Relaxed structures: CdSnS2

In CdSnS2, every S atom was replaced by O, Se or Te. Each began in the structure of CdSnS2, and the atoms and the lattice relaxed within its symmetry.

CdSnS2 (P4mm), unstable to distortion according to a learned potential, relaxed in r2SCAN+rVV10 (our DFT code):
{"group": "P4mm", "cell": {"a": 4.998, "c": 3.915}, "sites": [["Cd", "1b", 0.5, 0.5, 0.8093], ["S", "2c", 0, 0.5, 0.9596], ["Sn", "1a", 0, 0, 0.2716]]}

CdSnS2 (P4mm), unstable to distortion according to a learned potential, relaxed in rVV10 (VASP):
{"group": "P4mm", "cell": {"a": 5.091, "c": 3.959}, "sites": [["Cd", "1b", 0.5, 0.5, 0.8067], ["S", "2c", 0, 0.5, 0.9558], ["Sn", "1a", 0, 0, 0.2817]]}

CdSnS2 (P4mm), unstable to distortion according to a learned potential, relaxed in LDA (our DFT code):
{"group": "P4mm", "cell": {"a": 4.932, "c": 3.714}, "sites": [["Cd", "1b", 0.5, 0.5, 0.8102], ["S", "2c", 0, 0.5, 0.9506], ["Sn", "1a", 0, 0, 0.2886]]}

CdSnO2 (P4mm), unstable to distortion according to a learned potential, relaxed in r2SCAN+rVV10 (our DFT code):
{"group": "P4mm", "cell": {"a": 3.871, "c": 4.422}, "sites": [["Cd", "1b", 0.5, 0.5, 0.7605], ["O", "2c", 0, 0.5, 0.007], ["Sn", "1a", 0, 0, 0.2255]]}

CdSnO2 (P4mm), unstable to distortion according to a learned potential, relaxed in LDA (our DFT code):
{"group": "P4mm", "cell": {"a": 3.855, "c": 4.319}, "sites": [["Cd", "1b", 0.5, 0.5, 0.7628], ["O", "2c", 0, 0.5, 0.0033], ["Sn", "1a", 0, 0, 0.2306]]}

CdSnSe2 (P4mm), unstable to distortion according to a learned potential, relaxed in r2SCAN+rVV10 (our DFT code):
{"group": "P4mm", "cell": {"a": 5.213, "c": 4.006}, "sites": [["Cd", "1b", 0.5, 0.5, 0.7988], ["Se", "2c", 0, 0.5, 0.9584], ["Sn", "1a", 0, 0, 0.2845]]}

CdSnSe2 (P4mm), unstable to distortion according to a learned potential, relaxed in rVV10 (VASP):
{"group": "P4mm", "cell": {"a": 5.329, "c": 4.04}, "sites": [["Cd", "1b", 0.5, 0.5, 0.795], ["Se", "2c", 0, 0.5, 0.9542], ["Sn", "1a", 0, 0, 0.2966]]}

CdSnSe2 (P4mm), unstable to distortion according to a learned potential, relaxed in LDA (our DFT code):
{"group": "P4mm", "cell": {"a": 5.128, "c": 3.797}, "sites": [["Cd", "1b", 0.5, 0.5, 0.7889], ["Se", "2c", 0, 0.5, 0.9519], ["Sn", "1a", 0, 0, 0.3072]]}

CdSnTe2 (P4mm), unstable to distortion according to a learned potential, relaxed in r2SCAN+rVV10 (our DFT code):
{"group": "P4mm", "cell": {"a": 5.592, "c": 4.191}, "sites": [["Cd", "1b", 0.5, 0.5, 0.8068], ["Sn", "1a", 0, 0, 0.2892], ["Te", "2c", 0, 0.5, 0.952]]}

CdSnTe2 (P4mm), unstable to distortion according to a learned potential, relaxed in rVV10 (VASP):
{"group": "P4mm", "cell": {"a": 5.713, "c": 4.182}, "sites": [["Cd", "1b", 0.5, 0.5, 0.7944], ["Sn", "1a", 0, 0, 0.3042], ["Te", "2c", 0, 0.5, 0.9507]]}

CdSnTe2 (P4mm), unstable to distortion according to a learned potential, relaxed in LDA (our DFT code):
{"group": "P4mm", "cell": {"a": 5.462, "c": 3.889}, "sites": [["Cd", "1b", 0.5, 0.5, 0.751], ["Sn", "1a", 0, 0, 0.3345], ["Te", "2c", 0, 0.5, 0.9573]]}

CdSnSe2 (P4mm), held on the lattice of CdSnS2, relaxed in r2SCAN+rVV10 (our DFT code):
{"group": "P4mm", "cell": {"a": 4.998, "c": 3.915}, "sites": [["Cd", "1b", 0.5, 0.5, 0.727], ["Se", "2c", 0, 0.5, 0.9749], ["Sn", "1a", 0, 0, 0.3232]]}

CdSnSe2 (P4mm), held on the lattice of CdSnS2, relaxed in rVV10 (VASP):
{"group": "P4mm", "cell": {"a": 5.091, "c": 3.959}, "sites": [["Cd", "1b", 0.5, 0.5, 0.7103], ["Se", "2c", 0, 0.5, 0.9749], ["Sn", "1a", 0, 0, 0.3398]]}

CdSnSe2 (P4mm), held on the lattice of CdSnS2, relaxed in LDA (our DFT code):
{"group": "P4mm", "cell": {"a": 4.933, "c": 3.715}, "sites": [["Cd", "1b", 0.5, 0.5, 0.6911], ["Se", "2c", 0, 0.5, 0.9777], ["Sn", "1a", 0, 0, 0.3535]]}
